Relaxed structures: GeSiN2O

Biaxial strain was applied to GeSiN2O in the (001) plane. Positive strain is tensile. Indices refer to the conventional cell of the ordered crystal (Cc). The atoms and the rest of the lattice relaxed, so that the only stress is the imposed one.

GeSiN2O (Cc), +0.5% biaxial strain in the (001) plane, relaxed in PBEsol (Quantum ESPRESSO):
{"group": "Cc", "cell": {"a": 9.191, "b": 5.677, "c": 4.984, "beta": 90.7}, "sites": [["Ge", "4a", 0.3224, 0.3427, 0.7754], ["N", "4a", 0.2127, 0.1143, 0.6085], ["N", "4a", 0.2851, 0.3646, 0.1331], ["O", "4a", 0.006, 0.2262, 0.2055], ["Si", "4a", 0.1739, 0.1494, 0.2702]]}

GeSiN2O (Cc), +1% biaxial strain in the (001) plane, relaxed in PBEsol (Quantum ESPRESSO):
{"group": "Cc", "cell": {"a": 9.237, "b": 5.705, "c": 4.98, "beta": 90.71}, "sites": [["Ge", "4a", 0.1779, 0.1562, 0.7249], ["N", "4a", 0.2167, 0.135, 0.3675], ["N", "4a", 0.2856, 0.3859, 0.8917], ["O", "4a", 0.4941, 0.2803, 0.2931], ["Si", "4a", 0.3258, 0.3517, 0.23]]}

GeSiN2O (Cc), +1.5% biaxial strain in the (001) plane, relaxed in PBEsol (Quantum ESPRESSO):
{"group": "Cc", "cell": {"a": 9.282, "b": 5.733, "c": 4.974, "beta": 90.69}, "sites": [["Ge", "4a", 0.322, 0.3444, 0.7746], ["N", "4a", 0.2159, 0.1137, 0.6081], ["N", "4a", 0.2817, 0.3655, 0.132], ["O", "4a", 0.006, 0.2148, 0.2083], ["Si", "4a", 0.1744, 0.1476, 0.2698]]}

GeSiN2O (Cc), +1.5% biaxial strain in the (001) plane, other dimensions held, relaxed in PBEsol (Quantum ESPRESSO):
{"group": "Cc", "cell": {"a": 9.282, "b": 5.733, "c": 4.992, "beta": 90.74}, "sites": [["Ge", "4a", 0.1783, 0.1553, 0.7252], ["N", "4a", 0.2188, 0.1343, 0.3689], ["N", "4a", 0.2836, 0.3866, 0.8927], ["O", "4a", 0.494, 0.2864, 0.2902], ["Si", "4a", 0.3253, 0.3528, 0.2302]]}
